Relaxed structures: K2UF6

In K2UF6, every U atom was replaced by Zr, Ce, W or Th. Each began in the structure of K2UF6, and the atoms and the lattice relaxed within its symmetry.

K2UF6 (P-62m), spin-polarized, relaxed in TPSSh (VASP):
{"group": "P-62m", "cell": {"a": 6.63, "c": 3.724}, "sites": [["F", "3f", 0, 0.3409, 0], ["F", "3g", 0, 0.7761, 0.5], ["K", "2d", "1/3", "2/3", 0.5], ["U", "1a", 0, 0, 0]]}

K2ZrF6 (P-62m), unstable to distortion according to a learned potential, relaxed in r2SCAN (our DFT code):
{"group": "P-62m", "cell": {"a": 6.427, "c": 3.47}, "sites": [["F", "3f", 0, 0.3237, 0], ["F", "3g", 0, 0.781, 0.5], ["K", "2d", "1/3", "2/3", 0.5], ["Zr", "1a", 0, 0, 0]]}

K2ZrF6 (P-62m), unstable to distortion according to a learned potential, relaxed in TPSSh (VASP):
{"group": "P-62m", "cell": {"a": 6.498, "c": 3.491}, "sites": [["F", "3f", 0, 0.3201, 0], ["F", "3g", 0, 0.7834, 0.5], ["K", "2d", "1/3", "2/3", 0.5], ["Zr", "1a", 0, 0, 0]]}

K2CeF6 (P-62m), relaxed in PBEsol (our DFT code):
{"group": "P-62m", "cell": {"a": 6.509, "c": 3.698}, "sites": [["Ce", "1a", 0, 0, 0], ["F", "3f", 0, 0.3396, 0], ["F", "3g", 0, 0.7719, 0.5], ["K", "2d", "1/3", "2/3", 0.5]]}

K2CeF6 (P-62m), relaxed in r2SCAN (our DFT code):
{"group": "P-62m", "cell": {"a": 6.518, "c": 3.708}, "sites": [["Ce", "1a", 0, 0, 0], ["F", "3f", 0, 0.3409, 0], ["F", "3g", 0, 0.7717, 0.5], ["K", "2d", "1/3", "2/3", 0.5]]}

K2WF6 (P-62m), unstable to distortion according to a learned potential, relaxed in r2SCAN (our DFT code):
{"group": "P-62m", "cell": {"a": 6.439, "c": 3.368}, "sites": [["F", "3f", 0, 0.3358, 0], ["F", "3g", 0, 0.7933, 0.5], ["K", "2d", "1/3", "2/3", 0.5], ["W", "1a", 0, 0, 0]]}

K2ThF6 (P-62m), relaxed in PBEsol (our DFT code):
{"group": "P-62m", "cell": {"a": 6.555, "c": 3.799}, "sites": [["F", "3f", 0, 0.3473, 0], ["F", "3g", 0, 0.7706, 0.5], ["K", "2d", "1/3", "2/3", 0.5], ["Th", "1a", 0, 0, 0]]}

K2ZrF6 (P-62m), held on the lattice of K2UF6, relaxed in PBEsol (our DFT code):
{"group": "P-62m", "cell": {"a": 6.545, "c": 3.685}, "sites": [["F", "3f", 0, 0.3116, 0], ["F", "3g", 0, 0.7845, 0.5], ["K", "2d", "1/3", "2/3", 0.5], ["Zr", "1a", 0, 0, 0]]}

K2ZrF6 (P-62m), held on the lattice of K2UF6, relaxed in r2SCAN (our DFT code):
{"group": "P-62m", "cell": {"a": 6.548, "c": 3.707}, "sites": [["F", "3f", 0, 0.3123, 0], ["F", "3g", 0, 0.7843, 0.5], ["K", "2d", "1/3", "2/3", 0.5], ["Zr", "1a", 0, 0, 0]]}
